Magnetic moments of Ca3CrO4F (I4/mcm)

The starting structure is that of Sr3AlO4F (I4/mcm), with Al replaced by Cr, and Sr replaced by Ca.

Method
VASP relaxed the atoms and the lattice in PBE+U, with PBE PAW potentials (O, F, Ca_pv, Cr_pv), a 520 eV cutoff, Gaussian smearing of 0.05 eV, U = 3.7 eV on Cr d and 5×5×5 k-points along the computed cell's own vectors. r2SCAN was run once at that geometry, with no U, from the same starting spins. Its potential for Cr has the 3p shell in the core. The spins are collinear and spin–orbit coupling is left out, so no moment has an orbital part. An atom's moment is the part within a sphere round it, so the atoms' moments needn't add up to the cell's. In a test, such moments on V to Ni lay typically 0.2 to 0.4 μB from measured ordered moments. In a test, a search of spin orders like the one below ended with antiparallel spins for three in four known antiferromagnets, and with parallel ones for seven in eight ferromagnets.

Computing times, on virtual CPUs of a shared server
Method | k-points | Work | Runs | Total CPU time
PBE+U (VASP) | 5×5×5 | 1 cell of 18 atoms, relaxed | 5 | 2.4 h
r2SCAN (VASP) | 5×5×5 | 1 cell of 18 atoms, fixed geometry | 1 | 70 min
A total includes any relaxation, mostly from another method's geometry, and further runs for band edges, spin states, other properties or references, whose cells and meshes can differ.

A machine-learned potential finds that the relaxed structure, once disturbed, distorts and gains about 51 meV per atom or more. The PBE+U formation energy is against the pure elements, each relaxed by the same method but with no U on Cr. It includes the fitted corrections of Wang et al. (2021) that the Materials Project uses: −0.687 eV for each O, −0.462 eV for each F and −1.999 eV for each Cr. In a test on known compounds, such values lay typically 0.05 eV per atom from measured enthalpies, and over 0.18 in one case of ten. It doesn't show whether the crystal is stable against other compounds.

Results
Net spin moment of the 18-atom cell: PBE+U gives 0.00 μB, r2SCAN gives 0.00 μB
Formation energy: PBE+U gives −3.037 eV/atom
Volume: PBE+U gives 13.05 Å³ per atom

In PBE+U the state given has antiparallel spins that cancel, and a gap at the computed k-points. Its spins started with sizes of 4 μB on Cr. The crystal was first relaxed from a start with parallel spins, and one other pattern of signs was then tried at that geometry. That lay 13 meV per atom of Cr below the first state, so it was relaxed in its turn and is the one given. The first had parallel spins, with a net moment of 6.00 μB for this cell. An order that wasn't tried may lie lower. The relaxation kept the symmetry of the atoms and their starting spins. Any distortions of under 0.02 Å were then averaged out.

Structure
The crystal is tetragonal (I4/mcm). Its 18-atom cell in extended XYZ format, in Å:
18
Lattice="-3.2007 3.2007 5.7336 3.2007 -3.2007 5.7336 3.2007 3.2007 -5.7336" pbc="T T T"
O 2.237 -0.964 7.292
O 2.237 -0.964 4.175
O 0.964 4.165 -1.559
O 2.237 0.964 -1.559
O 0.964 2.237 4.175
O 0.964 2.237 7.292
O 2.237 0.964 1.559
O 0.964 4.165 1.559
F 0 0 5.734
F 0 0 0
Ca -1.067 2.133 5.734
Ca 1.067 2.133 0
Ca 2.133 1.067 5.734
Ca 4.268 1.067 0
Ca 0 0 2.867
Ca 0 0 8.6
Cr 0 3.201 2.867
Cr 3.201 0 2.867

Spin moments in μB, in the same order of atoms:
PBE+U: −0.01 0.01 0.01 −0.01 −0.01 0.01 0.01 −0.01 0.00 0.00 0.00 0.00 0.00 0.00 0.00 0.00 2.80 −2.80
r2SCAN: 0.01 −0.01 −0.01 0.01 0.01 −0.01 −0.01 0.01 0.00 0.00 0.00 0.00 0.00 0.00 0.00 0.00 2.69 −2.69